Relaxed structures: FeSi2

In FeSi2, one Si atom in 16 (site 1 of 2) was replaced by Co, Zn or Tl. All runs used one cell of 24 atoms, in which the atoms and the lattice relaxed.

FeSi2 (Cmce), relaxed in r2SCAN0:
{"group": "Cmce", "cell": {"a": 9.746, "b": 7.611, "c": 7.688}, "sites": [["Fe", "8d", 0.2163, 0, 0], ["Fe", "8f", 0, 0.1935, 0.1852], ["Si", "16g", 0.127, 0.0434, 0.7273], ["Si", "16g", 0.1284, 0.2271, 0.4499]]}

Co substituting for Si (site 1 of 2) in FeSi2 (Cmce), 1 in 16, spin-polarized, relaxed in r2SCAN:
24
Lattice="4.9 -3.8709 0.0051 4.896 3.8659 -0.0331 -0.0221 -0.0383 7.8039" pbc="T T T"
Fe 2.123 -0.045 0.026
Si 3.627 1.722 0.412
Si 6.157 1.719 0.397
Fe 4.911 -2.398 1.463
Si 3.666 -0.375 1.757
Si 6.141 -0.369 1.752
Si 1.242 -0.372 2.128
Si 8.556 -0.358 2.11
Fe 4.894 1.481 2.428
Si 3.632 -2.141 3.496
Si 6.141 -2.129 3.496
Fe 2.812 -0.02 3.859
Fe 7.008 0.012 3.884
Si 3.612 2.1 4.266
Si 6.124 2.142 4.289
Fe 4.871 -1.475 5.353
Co 1.217 0.401 5.506
Si 8.587 0.324 5.634
Si 3.55 0.32 6.05
Si 6.127 0.311 6.035
Fe 4.868 2.352 6.39
Si 6.147 -1.863 7.369
Si 3.619 -1.799 7.434
Fe 7.655 -0.063 7.778

Co substituting for Si (site 1 of 2) in FeSi2 (Cmce), 1 in 16, spin-polarized, relaxed in PBEsol (doubtful):
24
Lattice="4.8811 -3.85 0.002 4.8868 3.8573 -0.0221 -0.0159 -0.0242 7.7582" pbc="T T T"
Fe 2.11 -0.028 0.028
Si 3.632 1.734 0.392
Si 6.136 1.73 0.374
Fe 4.893 -2.378 1.458
Si 6.122 -0.355 1.737
Si 3.656 -0.361 1.754
Si 1.231 -0.37 2.122
Si 8.531 -0.345 2.107
Fe 4.882 1.48 2.419
Si 3.615 -2.123 3.483
Si 6.119 -2.107 3.486
Fe 2.797 -0.018 3.858
Fe 6.985 0.021 3.863
Si 3.614 2.103 4.267
Si 6.104 2.145 4.289
Fe 4.859 -1.466 5.339
Co 1.237 0.39 5.51
Si 8.57 0.333 5.609
Si 6.105 0.335 5.996
Si 3.57 0.357 6.016
Fe 4.861 2.342 6.318
Si 6.136 -1.82 7.318
Si 3.612 -1.769 7.38
Fe 7.645 -0.033 7.736

Co substituting for Si (site 1 of 2) in FeSi2 (Cmce), 1 in 16, spin-polarized, relaxed in r2SCAN+rVV10:
24
Lattice="4.8886 -3.8662 0.0058 4.8842 3.8607 -0.0338 -0.0221 -0.0398 7.7892" pbc="T T T"
Fe 2.112 -0.046 0.023
Si 3.617 1.719 0.413
Si 6.144 1.715 0.398
Fe 4.899 -2.398 1.458
Si 6.126 -0.372 1.748
Si 3.657 -0.377 1.752
Si 1.239 -0.373 2.126
Si 8.536 -0.359 2.108
Fe 4.882 1.475 2.425
Si 3.622 -2.139 3.488
Si 6.127 -2.127 3.489
Fe 2.807 -0.02 3.852
Fe 6.989 0.011 3.876
Si 3.602 2.098 4.261
Si 6.111 2.139 4.284
Fe 4.859 -1.471 5.341
Co 1.215 0.401 5.496
Si 8.568 0.324 5.622
Si 3.543 0.321 6.039
Si 6.112 0.311 6.024
Fe 4.858 2.352 6.382
Si 6.133 -1.862 7.351
Si 3.61 -1.798 7.416
Fe 7.64 -0.065 7.763

Zn substituting for Si (site 1 of 2) in FeSi2 (Cmce), 1 in 16, spin-polarized, relaxed in r2SCAN:
24
Lattice="4.9257 -3.877 -0.0311 4.9262 3.8775 0.0178 -0.0106 0.049 7.7986" pbc="T T T"
Fe 7.717 0.01 -0.006
Fe 2.176 0.007 0.063
Si 3.669 1.765 0.41
Si 6.182 1.782 0.373
Fe 4.942 -2.381 1.456
Si 3.706 -0.352 1.746
Si 6.183 -0.318 1.755
Si 1.26 -0.355 2.13
Si 8.61 -0.343 2.113
Fe 4.917 1.505 2.443
Si 3.662 -2.136 3.469
Si 6.183 -2.102 3.483
Fe 2.867 0.002 3.848
Fe 7.05 0.022 3.893
Si 3.648 2.138 4.297
Si 6.166 2.143 4.283
Fe 4.86 -1.361 5.312
Zn 1.219 0.398 5.62
Si 8.598 0.348 5.663
Si 6.16 0.407 6.043
Si 3.627 0.432 6.062
Fe 4.866 2.357 6.346
Si 3.652 -1.703 7.421
Si 6.188 -1.721 7.403

Zn substituting for Si (site 1 of 2) in FeSi2 (Cmce), 1 in 16, spin-polarized, relaxed in PBEsol (doubtful):
24
Lattice="4.9242 -3.8605 -0.0176 4.9336 3.8725 -0.0048 -0.0178 0.0128 7.7485" pbc="T T T"
Fe 2.172 0.017 0.067
Si 6.192 1.78 0.349
Si 3.675 1.763 0.392
Fe 4.939 -2.37 1.454
Si 6.182 -0.324 1.732
Si 3.71 -0.355 1.753
Si 1.248 -0.356 2.127
Si 8.614 -0.323 2.095
Fe 4.931 1.505 2.402
Si 3.661 -2.122 3.487
Si 6.178 -2.094 3.476
Fe 2.842 -0.016 3.821
Fe 7.049 0.021 3.852
Si 3.647 2.115 4.242
Si 6.176 2.134 4.249
Fe 4.867 -1.414 5.327
Zn 1.222 0.364 5.584
Si 8.601 0.356 5.612
Si 3.637 0.371 5.996
Si 6.152 0.36 5.982
Fe 4.853 2.329 6.281
Si 6.179 -1.74 7.344
Si 3.648 -1.731 7.358
Fe 7.707 0.027 7.73

Zn substituting for Si (site 1 of 2) in FeSi2 (Cmce), 1 in 16, spin-polarized, relaxed in r2SCAN+rVV10:
24
Lattice="4.9139 -3.872 -0.0314 4.9132 3.871 0.0175 -0.011 0.049 7.7857" pbc="T T T"
Fe 7.7 0.008 -0.007
Fe 2.167 0.005 0.061
Si 3.657 1.761 0.412
Si 6.167 1.777 0.375
Fe 4.93 -2.381 1.45
Si 3.697 -0.355 1.74
Si 6.167 -0.321 1.751
Si 1.256 -0.357 2.128
Si 8.588 -0.345 2.11
Fe 4.904 1.499 2.443
Si 3.652 -2.134 3.46
Si 6.167 -2.101 3.477
Fe 2.865 0.004 3.839
Fe 7.029 0.021 3.887
Si 3.638 2.137 4.293
Si 6.151 2.142 4.28
Fe 4.848 -1.357 5.3
Zn 1.216 0.4 5.61
Si 8.577 0.35 5.653
Si 6.143 0.407 6.034
Si 3.616 0.432 6.054
Fe 4.854 2.357 6.339
Si 3.641 -1.701 7.404
Si 6.173 -1.721 7.384

Tl substituting for Si (site 1 of 2) in FeSi2 (Cmce), 1 in 16, relaxed in r2SCAN:
24
Lattice="5.0161 -3.8909 -0.0231 5.0283 3.9062 -0.0017 -0.0198 0.0216 7.849" pbc="T T T"
Fe 7.849 0.034 -0.008
Fe 2.255 0.025 0.132
Si 6.3 1.817 0.348
Si 3.743 1.782 0.406
Fe 5.037 -2.373 1.481
Si 3.792 -0.355 1.781
Si 6.307 -0.267 1.757
Si 1.281 -0.347 2.147
Si 8.784 -0.306 2.111
Fe 5.018 1.534 2.419
Si 3.751 -2.13 3.534
Si 6.3 -2.064 3.451
Fe 2.911 -0.02 3.815
Fe 7.198 0.01 3.891
Si 6.316 2.082 4.198
Si 3.724 2.115 4.275
Fe 4.929 -1.405 5.394
Tl 1.236 0.342 5.693
Si 8.651 0.34 5.696
Si 3.787 0.365 6.071
Si 6.247 0.362 6.051
Fe 4.884 2.293 6.382
Si 3.72 -1.731 7.467
Si 6.297 -1.681 7.55

Tl substituting for Si (site 1 of 2) in FeSi2 (Cmce), 1 in 16, relaxed in PBEsol:
24
Lattice="4.9961 -3.8885 -0.0243 5.0101 3.9063 -0.0034 -0.022 0.0212 7.8375" pbc="T T T"
Fe 7.826 0.036 -0.01
Fe 2.239 0.028 0.129
Si 6.276 1.82 0.349
Si 3.725 1.781 0.416
Fe 5.019 -2.38 1.473
Si 6.283 -0.267 1.75
Si 3.783 -0.359 1.772
Si 1.278 -0.349 2.148
Si 8.754 -0.307 2.109
Fe 4.999 1.529 2.418
Si 6.278 -2.064 3.441
Si 3.737 -2.132 3.522
Fe 2.906 -0.021 3.81
Fe 7.164 0.011 3.885
Si 6.297 2.086 4.195
Si 3.71 2.115 4.272
Fe 4.91 -1.396 5.38
Tl 1.224 0.34 5.677
Si 8.618 0.344 5.684
Si 6.216 0.371 6.043
Si 3.762 0.369 6.066
Fe 4.857 2.3 6.378
Si 3.703 -1.731 7.45
Si 6.267 -1.679 7.522

Tl substituting for Si (site 1 of 2) in FeSi2 (Cmce), 1 in 16, relaxed in r2SCAN+rVV10:
24
Lattice="5.0045 -3.8854 -0.023 5.0164 3.9005 -0.002 -0.0199 0.0212 7.8342" pbc="T T T"
Fe 7.833 0.034 -0.009
Fe 2.246 0.025 0.13
Si 6.286 1.814 0.349
Si 3.733 1.778 0.407
Fe 5.025 -2.373 1.475
Si 3.783 -0.357 1.776
Si 6.292 -0.268 1.753
Si 1.278 -0.348 2.145
Si 8.763 -0.308 2.108
Fe 5.006 1.53 2.417
Si 6.286 -2.063 3.443
Si 3.741 -2.128 3.526
Fe 2.907 -0.02 3.81
Fe 7.178 0.009 3.884
Si 6.301 2.08 4.195
Si 3.715 2.112 4.269
Fe 4.918 -1.401 5.381
Tl 1.232 0.344 5.68
Si 8.632 0.341 5.685
Si 6.233 0.362 6.04
Si 3.777 0.366 6.061
Fe 4.875 2.293 6.371
Si 3.71 -1.729 7.45
Si 6.282 -1.68 7.532

Tl substituting for Si (site 1 of 2) in FeSi2 (Cmce), 1 in 16, relaxed in HSE06:
24
Lattice="4.9957 -3.865 -0.0272 5.0066 3.8787 -0.0054 -0.0259 0.0219 7.8176" pbc="T T T"
Fe 7.825 0.033 -0.012
Fe 2.227 0.021 0.128
Si 6.275 1.798 0.348
Si 3.722 1.766 0.411
Fe 5.01 -2.357 1.447
Si 6.282 -0.262 1.746
Si 3.77 -0.35 1.771
Si 1.276 -0.34 2.136
Si 8.741 -0.303 2.095
Fe 4.998 1.52 2.43
Si 6.278 -2.05 3.427
Si 3.727 -2.117 3.51
Fe 2.911 -0.014 3.799
Fe 7.151 0.011 3.869
Si 6.292 2.07 4.187
Si 3.706 2.1 4.264
Fe 4.909 -1.391 5.335
Tl 1.226 0.343 5.659
Si 8.61 0.335 5.67
Si 3.765 0.358 6.047
Si 6.22 0.351 6.021
Fe 4.86 2.281 6.382
Si 3.693 -1.719 7.422
Si 6.271 -1.68 7.511
